Relaxed structures: MoVSSe3

Biaxial strain was applied to MoVSSe3 in the (0001) plane. Positive strain is tensile. The atoms and the rest of the lattice relaxed, so that the only stress is the imposed one.

MoVSSe3 (P3m1), -2% biaxial strain in the (0001) plane, spin-polarized, relaxed in PBE+D3(BJ) (VASP):
{"group": "P3m1", "cell": {"a": 3.184, "c": 12.453}, "sites": [["Mo", "1a", 0, 0, 0.2452], ["S", "1a", 0, 0, 0.8754], ["Se", "1a", 0, 0, 0.6274], ["Se", "1c", "2/3", "1/3", 0.108], ["Se", "1c", "2/3", "1/3", 0.3828], ["V", "1c", "2/3", "1/3", 0.7612]]}

MoVSSe3 (P3m1), -1% biaxial strain in the (0001) plane, spin-polarized, relaxed in PBE+D3(BJ) (VASP):
{"group": "P3m1", "cell": {"a": 3.216, "c": 12.388}, "sites": [["Mo", "1a", 0, 0, 0.2456], ["S", "1a", 0, 0, 0.8749], ["Se", "1a", 0, 0, 0.6272], ["Se", "1c", "2/3", "1/3", 0.1087], ["Se", "1c", "2/3", "1/3", 0.3828], ["V", "1c", "2/3", "1/3", 0.7609]]}

MoVSSe3 (P3m1), +1% biaxial strain in the (0001) plane, spin-polarized, relaxed in PBE+D3(BJ) (VASP):
{"group": "P3m1", "cell": {"a": 3.281, "c": 12.259}, "sites": [["Mo", "1a", 0, 0, 0.2463], ["S", "1a", 0, 0, 0.8739], ["Se", "1a", 0, 0, 0.6267], ["Se", "1c", "2/3", "1/3", 0.1099], ["Se", "1c", "2/3", "1/3", 0.3828], ["V", "1c", "2/3", "1/3", 0.7602]]}

MoVSSe3 (P3m1), +2% biaxial strain in the (0001) plane, spin-polarized, relaxed in PBE+D3(BJ) (VASP):
{"group": "P3m1", "cell": {"a": 3.314, "c": 12.195}, "sites": [["Mo", "1a", 0, 0, 0.2467], ["S", "1a", 0, 0, 0.8735], ["Se", "1a", 0, 0, 0.6265], ["Se", "1c", "2/3", "1/3", 0.1105], ["Se", "1c", "2/3", "1/3", 0.3829], ["V", "1c", "2/3", "1/3", 0.7599]]}

MoVSSe3 (P3m1), +2% biaxial strain in the (0001) plane, other dimensions held, spin-polarized, relaxed in PBE+D3(BJ) (VASP):
{"group": "P3m1", "cell": {"a": 3.314, "c": 12.317}, "sites": [["Mo", "1a", 0, 0, 0.2463], ["S", "1a", 0, 0, 0.8729], ["Se", "1a", 0, 0, 0.6278], ["Se", "1c", "2/3", "1/3", 0.1114], ["Se", "1c", "2/3", "1/3", 0.3814], ["V", "1c", "2/3", "1/3", 0.7602]]}
